Relaxed structures: Nb2Au3

In Nb2Au3, a fraction x of the Nb atoms was replaced by Ta. Every composition used one cell of 10 atoms with 4 of these sites, and the atoms and the lattice relaxed.

Nb2Au3 (Fmmm), relaxed in r2SCAN:
{"group": "Fmmm", "cell": {"a": 4.105, "b": 4.106, "c": 20.698}, "sites": [["Au", "4a", 0, 0, 0], ["Au", "8i", 0, 0, 0.1974], ["Nb", "8i", 0, 0, 0.3999]]}

Nb2Au3 (Fmmm), relaxed in PBEsol:
{"group": "Fmmm", "cell": {"a": 4.069, "b": 4.071, "c": 20.518}, "sites": [["Au", "4a", 0, 0, 0], ["Au", "8i", 0, 0, 0.1975], ["Nb", "8i", 0, 0, 0.3998]]}

Nb2Au3 (started in Fmmm), relaxed in HISS:
{"group": "I4/mmm", "cell": {"a": 2.893, "c": 20.656}, "sites": [["Au", "2a", 0, 0, 0], ["Au", "4e", 0, 0, 0.1976], ["Nb", "4e", 0, 0, 0.4]]}

Nb2Au3 (started in Fmmm), relaxed in HSE06:
{"group": "I4/mmm", "cell": {"a": 2.893, "c": 20.706}, "sites": [["Au", "2a", 0, 0, 0], ["Au", "4e", 0, 0, 0.1975], ["Nb", "4e", 0, 0, 0.4]]}

TaNb3Au6 (Amm2), relaxed in PBEsol:
{"group": "Amm2", "cell": {"a": 4.076, "b": 4.077, "c": 20.462}, "sites": [["Au", "2a", 0, 0, 0.1976], ["Au", "2a", 0, 0, 0.8028], ["Au", "2a", 0, 0, 0.9996], ["Au", "2b", 0.5, 0, 0.3028], ["Au", "2b", 0.5, 0, 0.4996], ["Au", "2b", 0.5, 0, 0.6978], ["Nb", "2a", 0, 0, 0.6003], ["Nb", "2b", 0.5, 0, 0.1002], ["Nb", "2b", 0.5, 0, 0.8998], ["Ta", "2a", 0, 0, 0.3997]]}

TaNb3Au6 (Amm2), relaxed in HSE06:
{"group": "Amm2", "cell": {"a": 4.097, "b": 4.099, "c": 20.656}, "sites": [["Au", "2a", 0, 0, 0.1975], ["Au", "2a", 0, 0, 0.8028], ["Au", "2a", 0, 0, 0.9996], ["Au", "2b", 0.5, 0, 0.3028], ["Au", "2b", 0.5, 0, 0.4997], ["Au", "2b", 0.5, 0, 0.6976], ["Nb", "2a", 0, 0, 0.6001], ["Nb", "2b", 0.5, 0, 0.0999], ["Nb", "2b", 0.5, 0, 0.9001], ["Ta", "2a", 0, 0, 0.3998]]}

TaNbAu3 (Cmcm), relaxed in PBEsol:
{"group": "Cmcm", "cell": {"a": 4.083, "b": 20.414, "c": 4.081}, "sites": [["Au", "4c", 0, 0.0526, 0.75], ["Au", "4c", 0, 0.25, 0.75], ["Au", "4c", 0, 0.4472, 0.75], ["Nb", "4c", 0, 0.1497, 0.25], ["Ta", "4c", 0, 0.3503, 0.25]]}

TaNbAu3 (Cmcm), relaxed in HISS:
{"group": "Cmcm", "cell": {"a": 4.098, "b": 20.598, "c": 4.094}, "sites": [["Au", "4c", 0, 0.0525, 0.75], ["Au", "4c", 0, 0.25, 0.75], ["Au", "4c", 0, 0.4475, 0.75], ["Nb", "4c", 0, 0.1498, 0.25], ["Ta", "4c", 0, 0.3501, 0.25]]}

TaNbAu3 (Cmcm), relaxed in HSE06:
{"group": "Cmcm", "cell": {"a": 4.103, "b": 20.627, "c": 4.1}, "sites": [["Au", "4c", 0, 0.0527, 0.75], ["Au", "4c", 0, 0.25, 0.75], ["Au", "4c", 0, 0.4472, 0.75], ["Nb", "4c", 0, 0.1499, 0.25], ["Ta", "4c", 0, 0.3501, 0.25]]}

Ta3NbAu6 (Amm2), relaxed in PBEsol:
{"group": "Amm2", "cell": {"a": 4.086, "b": 4.087, "c": 20.372}, "sites": [["Au", "2a", 0, 0, 0.1974], ["Au", "2a", 0, 0, 0.8028], ["Au", "2a", 0, 0, 0.9996], ["Au", "2b", 0.5, 0, 0.303], ["Au", "2b", 0.5, 0, 0.4997], ["Au", "2b", 0.5, 0, 0.6974], ["Nb", "2a", 0, 0, 0.6003], ["Ta", "2a", 0, 0, 0.3997], ["Ta", "2b", 0.5, 0, 0.1004], ["Ta", "2b", 0.5, 0, 0.8996]]}

Ta3NbAu6 (Amm2), relaxed in HSE06:
{"group": "Amm2", "cell": {"a": 4.104, "b": 4.107, "c": 20.596}, "sites": [["Au", "2a", 0, 0, 0.1973], ["Au", "2a", 0, 0, 0.8029], ["Au", "2a", 0, 0, 0.9997], ["Au", "2b", 0.5, 0, 0.303], ["Au", "2b", 0.5, 0, 0.4997], ["Au", "2b", 0.5, 0, 0.6973], ["Nb", "2a", 0, 0, 0.6001], ["Ta", "2a", 0, 0, 0.4], ["Ta", "2b", 0.5, 0, 0.1003], ["Ta", "2b", 0.5, 0, 0.8997]]}

Ta2Au3 (Fmmm), relaxed in r2SCAN:
{"group": "Fmmm", "cell": {"a": 4.113, "b": 4.114, "c": 20.539}, "sites": [["Au", "4a", 0, 0, 0], ["Au", "8i", 0, 0, 0.1968], ["Ta", "8i", 0, 0, 0.3998]]}

Ta2Au3 (started in Fmmm), relaxed in PBEsol:
{"group": "I4/mmm", "cell": {"a": 2.894, "c": 20.316}, "sites": [["Au", "2a", 0, 0, 0], ["Au", "4e", 0, 0, 0.1972], ["Ta", "4e", 0, 0, 0.3995]]}

Ta2Au3 (Fmmm), relaxed in HISS:
{"group": "Fmmm", "cell": {"a": 4.104, "b": 4.107, "c": 20.503}, "sites": [["Au", "4a", 0, 0, 0], ["Au", "8i", 0, 0, 0.1974], ["Ta", "8i", 0, 0, 0.3996]]}

Ta2Au3 (Fmmm), relaxed in HSE06:
{"group": "Fmmm", "cell": {"a": 4.11, "b": 4.113, "c": 20.54}, "sites": [["Au", "4a", 0, 0, 0], ["Au", "8i", 0, 0, 0.1972], ["Ta", "8i", 0, 0, 0.3996]]}
